Relaxed structures: MgCuO2

In MgCuO2, one Cu atom in 8 was replaced by Li, Ag or Au. All runs used one cell of 32 atoms, in which the atoms and the lattice relaxed.

Li substituting for Cu in MgCuO2 (Cmme), 1 in 8, relaxed in r2SCAN:
{"group": "C2/m", "cell": {"a": 6.0, "b": 16.496, "c": 6.586, "beta": 114.7}, "sites": [["Cu", "2d", 0, 0.5, 0.5], ["Cu", "4e", 0.25, 0.25, 0], ["Cu", "4h", 0, 0.2499, 0.5], ["Cu", "4i", 0.2497, 0.5, 0.0023], ["Li", "2c", 0, 0, 0.5], ["Mg", "8j", 0.1234, 0.1239, 0.2513], ["Mg", "8j", 0.1284, 0.3767, 0.2519], ["O", "4h", 0, 0.1315, 0.5], ["O", "4h", 0, 0.3682, 0.5], ["O", "4i", 0.1601, 0.5, 0.2547], ["O", "4i", 0.1734, 0, 0.2618], ["O", "8j", 0.0769, 0.2504, 0.2384], ["O", "8j", 0.2485, 0.1203, 0.9991]]}

Li substituting for Cu in MgCuO2 (Cmme), 1 in 8, relaxed in PBEsol:
{"group": "C2/m", "cell": {"a": 6.001, "b": 16.49, "c": 6.591, "beta": 114.78}, "sites": [["Cu", "2d", 0, 0.5, 0.5], ["Cu", "4e", 0.25, 0.25, 0], ["Cu", "4h", 0, 0.2497, 0.5], ["Cu", "4i", 0.2491, 0.5, 0.0016], ["Li", "2c", 0, 0, 0.5], ["Mg", "8j", 0.1235, 0.124, 0.2511], ["Mg", "8j", 0.1279, 0.3766, 0.2516], ["O", "4h", 0, 0.1315, 0.5], ["O", "4h", 0, 0.3681, 0.5], ["O", "4i", 0.1601, 0.5, 0.2544], ["O", "4i", 0.1742, 0, 0.2618], ["O", "8j", 0.0751, 0.2504, 0.2378], ["O", "8j", 0.2486, 0.1208, 0.9992]]}

Li substituting for Cu in MgCuO2 (Cmme), 1 in 8, relaxed in HSE06 (doubtful: the cells may differ in a second way, such as a distortion that only some of them made, so their differences needn't come from the stated change):
{"group": "C2/m", "cell": {"a": 6.067, "b": 16.467, "c": 6.607, "beta": 114.32}, "sites": [["Cu", "2d", 0, 0.5, 0.5], ["Cu", "4e", 0.25, 0.25, 0], ["Cu", "4h", 0, 0.2493, 0.5], ["Cu", "4i", 0.2485, 0.5, 0.9984], ["Li", "2c", 0, 0, 0.5], ["Mg", "8j", 0.1234, 0.1241, 0.2507], ["Mg", "8j", 0.1277, 0.3767, 0.2511], ["O", "4h", 0, 0.1332, 0.5], ["O", "4h", 0, 0.3639, 0.5], ["O", "4i", 0.1761, 0.5, 0.2495], ["O", "4i", 0.1825, 0, 0.2611], ["O", "8j", 0.0664, 0.2503, 0.2456], ["O", "8j", 0.2487, 0.1153, 0.9999]]}

Ag substituting for Cu in MgCuO2 (Cmme), 1 in 8, relaxed in r2SCAN:
{"group": "C2/m", "cell": {"a": 6.079, "b": 16.625, "c": 6.772, "beta": 116.41}, "sites": [["Ag", "2c", 0, 0, 0.5], ["Cu", "2d", 0, 0.5, 0.5], ["Cu", "4e", 0.25, 0.25, 0], ["Cu", "4h", 0, 0.2521, 0.5], ["Cu", "4i", 0.2468, 0.5, 0.0001], ["Mg", "8j", 0.1218, 0.3739, 0.2475], ["Mg", "8j", 0.1241, 0.1262, 0.248], ["O", "4h", 0, 0.1343, 0.5], ["O", "4h", 0, 0.3733, 0.5], ["O", "4i", 0.1353, 0.5, 0.2293], ["O", "4i", 0.1689, 0, 0.242], ["O", "8j", 0.0739, 0.2507, 0.2477], ["O", "8j", 0.2482, 0.127, 0.9981]]}

Ag substituting for Cu in MgCuO2 (Cmme), 1 in 8, relaxed in PBEsol:
{"group": "C2/m", "cell": {"a": 6.079, "b": 16.603, "c": 6.783, "beta": 116.61}, "sites": [["Ag", "2c", 0, 0, 0.5], ["Cu", "2d", 0, 0.5, 0.5], ["Cu", "4e", 0.25, 0.25, 0], ["Cu", "4h", 0, 0.2521, 0.5], ["Cu", "4i", 0.2466, 0.5, 0.9995], ["Mg", "8j", 0.1223, 0.3739, 0.2477], ["Mg", "8j", 0.1246, 0.1261, 0.2482], ["O", "4h", 0, 0.1334, 0.5], ["O", "4h", 0, 0.374, 0.5], ["O", "4i", 0.1391, 0.5, 0.2292], ["O", "4i", 0.1717, 0, 0.2426], ["O", "8j", 0.0726, 0.2506, 0.2486], ["O", "8j", 0.2484, 0.1272, 0.9983]]}

Ag substituting for Cu in MgCuO2 (Cmme), 1 in 8, relaxed in HSE06 (doubtful: the cells may differ in a second way, such as a distortion that only some of them made, so their differences needn't come from the stated change):
{"group": "C2/m", "cell": {"a": 6.145, "b": 16.644, "c": 6.713, "beta": 114.65}, "sites": [["Ag", "2c", 0, 0, 0.5], ["Cu", "2d", 0, 0.5, 0.5], ["Cu", "4e", 0.25, 0.25, 0], ["Cu", "4h", 0, 0.2516, 0.5], ["Cu", "4i", 0.2443, 0.5, 0.9972], ["Mg", "8j", 0.1207, 0.3746, 0.247], ["Mg", "8j", 0.123, 0.1257, 0.2476], ["O", "4h", 0, 0.1394, 0.5], ["O", "4h", 0, 0.3655, 0.5], ["O", "4i", 0.153, 0.5, 0.232], ["O", "4i", 0.1875, 0, 0.2492], ["O", "8j", 0.0626, 0.2509, 0.2464], ["O", "8j", 0.2473, 0.1157, 0.9975]]}

Au substituting for Cu in MgCuO2 (Cmme), 1 in 8, relaxed in r2SCAN:
{"group": "C2/m", "cell": {"a": 6.118, "b": 16.596, "c": 6.75, "beta": 115.22}, "sites": [["Au", "2a", 0, 0, 0], ["Cu", "2b", 0, 0.5, 0], ["Cu", "4f", 0.25, 0.25, 0.5], ["Cu", "4g", 0, 0.2519, 0], ["Cu", "4i", 0.247, 0, 0.4976], ["Mg", "8j", 0.1198, 0.374, 0.7467], ["Mg", "8j", 0.1262, 0.1274, 0.7467], ["O", "4g", 0, 0.1283, 0], ["O", "4g", 0, 0.3783, 0], ["O", "4i", 0.056, 0.5, 0.7346], ["O", "4i", 0.0787, 0, 0.731], ["O", "8j", 0.1773, 0.2499, 0.755], ["O", "8j", 0.2486, 0.1284, 0.4976]]}

Au substituting for Cu in MgCuO2 (Cmme), 1 in 8, relaxed in PBEsol:
{"group": "C2/m", "cell": {"a": 6.121, "b": 16.575, "c": 6.755, "beta": 115.26}, "sites": [["Au", "2a", 0, 0, 0], ["Cu", "2b", 0, 0.5, 0], ["Cu", "4f", 0.25, 0.25, 0.5], ["Cu", "4g", 0, 0.252, 0], ["Cu", "4i", 0.2472, 0, 0.4978], ["Mg", "8j", 0.1201, 0.374, 0.7469], ["Mg", "8j", 0.1262, 0.1273, 0.7468], ["O", "4g", 0, 0.1281, 0], ["O", "4g", 0, 0.3785, 0], ["O", "4i", 0.0545, 0.5, 0.7353], ["O", "4i", 0.076, 0, 0.7307], ["O", "8j", 0.1813, 0.2499, 0.7556], ["O", "8j", 0.2487, 0.1284, 0.4977]]}

Au substituting for Cu in MgCuO2 (Cmme), 1 in 8, relaxed in HSE06 (doubtful: the cells may differ in a second way, such as a distortion that only some of them made, so their differences needn't come from the stated change):
{"group": "C2/m", "cell": {"a": 6.159, "b": 16.693, "c": 6.732, "beta": 114.55}, "sites": [["Au", "2a", 0, 0, 0], ["Cu", "2b", 0, 0.5, 0], ["Cu", "4f", 0.25, 0.25, 0.5], ["Cu", "4g", 0, 0.2524, 0], ["Cu", "4i", 0.2491, 0, 0.4973], ["Mg", "8j", 0.1195, 0.3738, 0.747], ["Mg", "8j", 0.1261, 0.1275, 0.7466], ["O", "4g", 0, 0.1208, 0], ["O", "4g", 0, 0.3852, 0], ["O", "4i", 0.0493, 0.5, 0.7386], ["O", "4i", 0.0678, 0, 0.7336], ["O", "8j", 0.1848, 0.2497, 0.7527], ["O", "8j", 0.2494, 0.135, 0.4983]]}
